Relaxed structures from a DFT study of interstitial H in In2O3 (Ia-3)

They can include metastable forms, forms that only their symmetry keeps from distorting, and reference structures, such as a clean host or a free molecule. Many lattices were held, and may come from another functional.

A supercell with the defect (1 H, 32 In and 48 O atoms, charge +1), relaxed in r2SCAN:
81
Lattice="0 0 -10.1756 0 10.1756 0 10.1756 0 0" pbc="T T T"
In 7.609 2.198 -10.168
In -0.001 5.112 -10.157
In 5.086 5.089 -10.174
In 7.628 7.286 -10.17
In 2.563 7.955 -10.155
In 5.107 10.164 -10.168
O 3.654 1.337 -9.225
O 6.508 3.745 -9.204
O 1.432 6.43 -9.19
O 8.751 8.831 -9.21
O 9.207 1.421 -8.847
O 0.974 3.652 -8.846
O 6.058 6.513 -8.831
O 4.123 8.747 -8.826
O 1.344 9.207 -8.759
O 6.429 0.972 -8.749
O 3.741 4.114 -8.749
O 8.831 6.061 -8.741
In 5.09 2.551 -7.992
In 0 7.628 -7.986
In 2.207 5.093 -7.63
In 7.284 5.089 -7.631
In 2.892 10.169 -7.648
In 7.963 10.168 -7.642
In 10.167 2.548 -7.311
In 5.088 7.626 -7.286
O 1.359 0.975 -6.519
O 4.145 1.411 -6.457
O 8.827 4.113 -6.506
O 3.743 6.063 -6.509
O 9.182 8.721 -6.451
O 6.426 9.204 -6.513
O 6.047 3.664 -6.435
O 0.976 6.537 -6.425
O 8.76 1.34 -6.059
O 1.412 3.752 -6.064
O 6.516 6.43 -6.057
O 3.651 8.836 -6.056
In 2.621 2.24 -5.179
In 0 10.108 -5.167
In 7.603 2.881 -5.104
In 5.095 5.101 -5.085
In 10.163 5.124 -5.103
In 2.548 7.302 -5.082
In 7.615 7.973 -5.085
In 5.075 10.163 -5.087
H 0.182 2.349 -4.304
O 6.473 1.345 -4.121
O 3.672 3.755 -4.124
O 8.742 6.432 -4.108
O 1.433 8.911 -4.095
O 0.793 1.669 -3.922
O 9.24 3.622 -3.752
O 3.649 0.993 -3.683
O 6.448 4.113 -3.663
O 1.339 6.096 -3.662
O 4.115 6.522 -3.741
O 6.053 8.755 -3.741
O 8.84 9.217 -3.678
In 5.078 2.551 -2.884
In 10.163 7.644 -2.876
In 7.286 0.004 -2.552
In 2.881 5.101 -2.547
In 7.97 5.096 -2.545
In 2.265 10.111 -2.497
In 5.109 7.615 -2.196
In 10.138 2.591 -2.057
O 8.831 0.977 -1.421
O 6.053 1.423 -1.352
O 4.108 3.667 -1.353
O 1.34 4.135 -1.409
O 6.432 6.053 -1.423
O 3.783 9.178 -1.407
O 9.204 6.518 -1.341
O 0.99 8.737 -1.336
O 1.44 1.334 -1.065
O 3.662 6.424 -0.97
O 6.534 8.833 -0.977
O 8.716 3.773 -0.943
In 2.557 2.889 -0.008
In 10.173 10.159 -0.006

A supercell with the defect (1 H, 64 In and 96 O atoms, charge +1), relaxed in r2SCAN:
161
Lattice="-10.1756 -10.1756 0 -10.1756 0 -10.1756 0 -10.1756 -10.1756" pbc="T T T"
O -11.602 -11.523 -19.38
O -14.293 -13.837 -19.009
O -16.608 -16.233 -18.927
In -13.066 -15.264 -17.812
In -12.376 -10.18 -17.803
In -15.262 -12.724 -17.466
In -10.179 -7.629 -17.46
O -16.606 -14.288 -16.687
O -13.924 -11.152 -16.689
O -8.838 -9.199 -16.689
O -16.24 -18.921 -16.612
O -14.298 -16.687 -16.613
O -11.148 -11.604 -16.606
O -18.928 -16.596 -16.232
O -13.835 -13.922 -16.233
O -11.613 -8.832 -16.233
In -12.74 -17.469 -15.281
In -15.263 -15.26 -15.263
In -10.185 -15.239 -15.278
In -17.804 -13.053 -15.259
In -12.723 -12.377 -15.264
In -15.27 -10.192 -15.262
In -10.178 -10.175 -15.262
In -5.094 -10.172 -15.265
In -7.635 -7.969 -15.263
O -13.838 -19.006 -14.297
O -16.687 -16.6 -14.292
O -11.608 -13.931 -14.287
O -8.754 -11.521 -14.291
O -13.878 -8.831 -14.292
O -11.109 -16.74 -13.924
O -16.235 -13.832 -13.917
O -14.302 -11.6 -13.916
O -9.207 -8.748 -13.923
O -11.147 -6.506 -13.925
O -13.902 -16.237 -13.842
O -8.838 -14.299 -13.839
O -19.006 -14.249 -13.836
O -11.528 -11.152 -13.84
O -6.432 -9.199 -13.839
In -15.265 -17.805 -13.063
In -10.176 -12.717 -13.06
In -17.466 -15.257 -12.721
In -12.38 -15.258 -12.72
In -13.068 -10.175 -12.72
In -7.976 -10.173 -12.723
In -2.884 -10.172 -12.727
In -12.378 -5.085 -12.72
In -15.244 -12.739 -12.37
In -5.087 -12.717 -12.378
In -10.177 -7.627 -12.382
In -10.212 -17.764 -12.225
O -11.513 -19.381 -11.589
O -8.835 -16.222 -11.576
O -13.917 -14.299 -11.596
O -16.571 -11.174 -11.579
O -6.43 -11.146 -11.607
O -11.528 -9.198 -11.61
O -8.833 -6.052 -11.611
O -11.145 -13.842 -11.519
O -19.362 -11.614 -11.511
O -9.204 -11.601 -11.52
O -14.309 -8.753 -11.524
O -4.108 -8.748 -11.524
O -6.057 -6.514 -11.521
O -11.15 -3.654 -11.517
O -6.518 -13.92 -11.15
O -3.653 -11.515 -11.154
O -8.754 -8.829 -11.15
O -11.603 -6.428 -11.151
O -11.635 -16.582 -11.115
O -16.686 -13.927 -11.143
O -13.826 -11.522 -11.146
In -7.62 -17.462 -10.175
In -5.09 -15.258 -10.178
In -10.174 -15.24 -10.152
In -12.719 -13.064 -10.171
In -7.631 -12.374 -10.182
In -15.247 -10.184 -10.16
In -10.181 -10.174 -10.186
In -5.085 -10.179 -10.184
In -12.726 -7.968 -10.187
In -2.561 -7.985 -10.157
In -7.631 -7.289 -10.184
In -10.178 -5.087 -10.181
In -5.089 -5.092 -10.171
In -12.724 -2.888 -10.175
In -10.174 -0.019 -10.171
In -17.79 -12.397 -10.149
O -8.739 -13.918 -9.195
O -11.601 -11.517 -9.21
O -16.704 -8.839 -9.218
O -6.508 -8.832 -9.212
O -13.843 -6.431 -9.21
O -3.662 -6.431 -9.199
O -8.755 -3.746 -9.201
O -9.203 -16.7 -8.838
O -14.293 -13.838 -8.83
O -16.231 -11.6 -8.821
O -6.055 -11.607 -8.837
O -8.835 -11.144 -8.755
O -13.925 -9.196 -8.75
O -11.157 -8.751 -8.838
O -0.96 -8.753 -8.84
O -9.203 -6.512 -8.839
O -8.828 -0.971 -8.754
O -11.52 -14.286 -8.742
O -3.742 -9.213 -8.749
O -6.435 -6.064 -8.748
O -11.52 -4.121 -8.748
In -10.17 -12.721 -7.988
In -15.271 -7.628 -7.979
In -5.078 -7.629 -7.987
In -10.182 -2.546 -7.975
In -7.28 -10.185 -7.655
In -7.97 -15.263 -7.624
In -17.468 -10.172 -7.626
In -12.388 -10.178 -7.647
In -7.975 -5.083 -7.638
In -2.889 -5.086 -7.627
In -10.181 -7.63 -7.315
In -5.089 -2.545 -7.284
O -11.167 -11.628 -6.453
O -13.921 -11.141 -6.514
O -8.812 -9.205 -6.519
O -6.026 -8.769 -6.452
O -11.524 -6.064 -6.506
O -1.345 -6.056 -6.514
O -6.435 -4.117 -6.513
O -9.201 -13.817 -6.423
O -4.123 -6.513 -6.43
O -9.204 -3.658 -6.434
O -6.524 -11.518 -6.059
O -11.581 -8.836 -6.06
O -8.762 -6.434 -6.066
O -3.663 -3.742 -6.058
O -6.515 -1.342 -6.056
In -10.173 -10.244 -5.169
In -7.553 -7.942 -5.18
In -10.179 -15.251 -5.089
In -12.734 -12.377 -5.084
In -2.552 -7.288 -5.087
In -5.081 -5.078 -5.085
In -7.632 -2.884 -5.087
H -9.992 -7.83 -4.296
O -8.737 -11.439 -4.098
O -6.507 -6.428 -4.125
O -1.428 -3.732 -4.113
O -9.379 -8.51 -3.917
O -11.502 -11.128 -3.676
O -6.527 -9.188 -3.681
O -3.744 -6.06 -3.659
O -6.061 -3.659 -3.744
O -4.113 -1.421 -3.744
In -10.188 -12.709 -2.878
In -5.097 -7.626 -2.886
In -7.912 -10.243 -2.495
In -7.292 -5.08 -2.547
O -6.07 -6.509 -1.352
O -3.747 -4.114 -1.428
O -8.731 -8.843 -1.061

A supercell with the defect (1 H, 32 In and 48 O atoms, charge +1), relaxed in HSE06:
81
Lattice="0 0 -10.1514 0 10.1514 0 10.1514 0 0" pbc="T T T"
In 7.59 2.191 -10.144
In 5.073 5.077 -10.15
In 10.15 5.1 -10.133
In 7.609 7.268 -10.146
In 2.556 7.936 -10.129
In 5.095 10.14 -10.143
O 3.646 1.335 -9.202
O 6.491 3.735 -9.181
O 1.426 6.415 -9.166
O 8.73 8.809 -9.186
O 9.183 1.416 -8.825
O 0.973 3.644 -8.825
O 6.045 6.496 -8.809
O 4.11 8.728 -8.803
O 6.414 0.971 -8.73
O 3.731 4.103 -8.73
O 8.809 6.048 -8.722
O 1.341 9.184 -8.739
In 5.077 2.545 -7.974
In -0.001 7.61 -7.968
In 2.2 5.081 -7.613
In 7.265 5.077 -7.613
In 2.885 10.145 -7.63
In 7.945 10.145 -7.625
In 10.143 2.542 -7.293
In 5.076 7.609 -7.268
O 1.355 0.973 -6.501
O 8.805 4.103 -6.49
O 3.733 6.051 -6.494
O 6.412 9.18 -6.497
O 4.132 1.409 -6.442
O 6.035 3.657 -6.421
O 0.975 6.521 -6.41
O 9.16 8.703 -6.436
O 1.409 3.742 -6.052
O 8.738 1.338 -6.047
O 6.498 6.416 -6.044
O 3.643 8.815 -6.042
In 2.614 2.233 -5.166
In 10.149 10.085 -5.155
In 7.585 2.877 -5.092
In 5.082 5.089 -5.074
In 10.139 5.112 -5.091
In 2.542 7.284 -5.07
In 7.596 7.955 -5.073
In 5.064 10.14 -5.077
H 0.181 2.345 -4.291
O 6.456 1.344 -4.11
O 3.664 3.745 -4.114
O 8.723 6.417 -4.097
O 1.428 8.893 -4.083
O 0.788 1.667 -3.913
O 3.638 0.992 -3.674
O 9.218 3.615 -3.744
O 6.434 4.103 -3.657
O 1.337 6.085 -3.655
O 4.103 6.506 -3.732
O 6.04 8.736 -3.732
O 8.818 9.192 -3.67
In 5.066 2.546 -2.879
In 10.139 7.626 -2.87
In 7.267 0.004 -2.546
In 2.876 5.089 -2.541
In 7.951 5.085 -2.539
In 2.262 10.084 -2.488
In 5.097 7.596 -2.191
In 10.113 2.586 -2.051
O 8.809 0.976 -1.416
O 4.096 3.659 -1.351
O 1.337 4.123 -1.404
O 6.417 6.041 -1.419
O 3.773 9.153 -1.401
O 6.04 1.418 -1.35
O 9.18 6.501 -1.339
O 0.989 8.716 -1.333
O 1.435 1.331 -1.067
O 3.654 6.41 -0.969
O 6.516 8.811 -0.976
O 8.697 3.763 -0.944
In 2.55 2.883 -0.008
In 10.147 10.133 -0.006

A supercell with the defect (1 H, 32 In and 48 O atoms, charge +1), relaxed in PBEsol:
81
Lattice="0 0 -10.1698 0 10.1698 0 10.1698 0 0" pbc="T T T"
In 7.605 2.194 -10.162
In 0 5.108 -10.152
In 5.084 5.085 -10.168
In 7.625 7.279 -10.165
In 5.105 10.158 -10.161
In 2.562 7.951 -10.147
O 3.655 1.337 -9.218
O 6.504 3.742 -9.198
O 1.429 6.426 -9.184
O 8.747 8.825 -9.202
O 9.201 1.418 -8.843
O 0.975 3.651 -8.842
O 6.057 6.507 -8.826
O 4.12 8.744 -8.819
O 1.344 9.2 -8.756
O 6.425 0.972 -8.745
O 3.739 4.111 -8.746
O 8.826 6.058 -8.738
In 5.086 2.549 -7.988
In 0 7.625 -7.982
In 2.204 5.091 -7.627
In 7.278 5.086 -7.628
In 2.891 10.164 -7.643
In 7.961 10.162 -7.638
In 10.161 2.547 -7.305
In 5.086 7.622 -7.28
O 1.356 0.976 -6.516
O 4.139 1.411 -6.451
O 8.821 4.111 -6.503
O 3.741 6.061 -6.504
O 6.422 9.198 -6.506
O 6.044 3.665 -6.432
O 0.978 6.533 -6.423
O 9.177 8.72 -6.445
O 8.752 1.34 -6.061
O 1.41 3.753 -6.065
O 6.511 6.427 -6.054
O 3.65 8.831 -6.054
In 2.611 2.236 -5.172
In 10.168 10.111 -5.159
In 7.597 2.881 -5.104
In 5.092 5.098 -5.083
In 10.158 5.123 -5.104
In 2.547 7.297 -5.079
In 7.611 7.971 -5.082
In 5.071 10.158 -5.084
H 0.151 2.385 -4.291
O 6.467 1.344 -4.117
O 3.671 3.752 -4.121
O 8.738 6.426 -4.105
O 1.43 8.907 -4.091
O 0.781 1.679 -3.929
O 9.241 3.612 -3.761
O 3.645 0.993 -3.681
O 6.447 4.109 -3.664
O 1.339 6.094 -3.663
O 4.112 6.516 -3.739
O 6.049 8.751 -3.739
O 8.834 9.21 -3.676
In 5.075 2.549 -2.885
In 10.158 7.64 -2.878
In 7.279 0.004 -2.55
In 2.882 5.097 -2.547
In 7.968 5.092 -2.545
In 2.265 10.102 -2.493
In 5.107 7.609 -2.193
In 10.135 2.585 -2.052
O 8.825 0.975 -1.417
O 6.051 1.419 -1.351
O 4.105 3.666 -1.353
O 1.341 4.13 -1.406
O 6.43 6.05 -1.421
O 3.782 9.168 -1.402
O 9.198 6.511 -1.342
O 0.991 8.731 -1.335
O 1.441 1.33 -1.063
O 3.662 6.42 -0.971
O 6.529 8.827 -0.977
O 8.712 3.771 -0.948
In 2.556 2.888 -0.008
In 10.168 10.152 -0.005
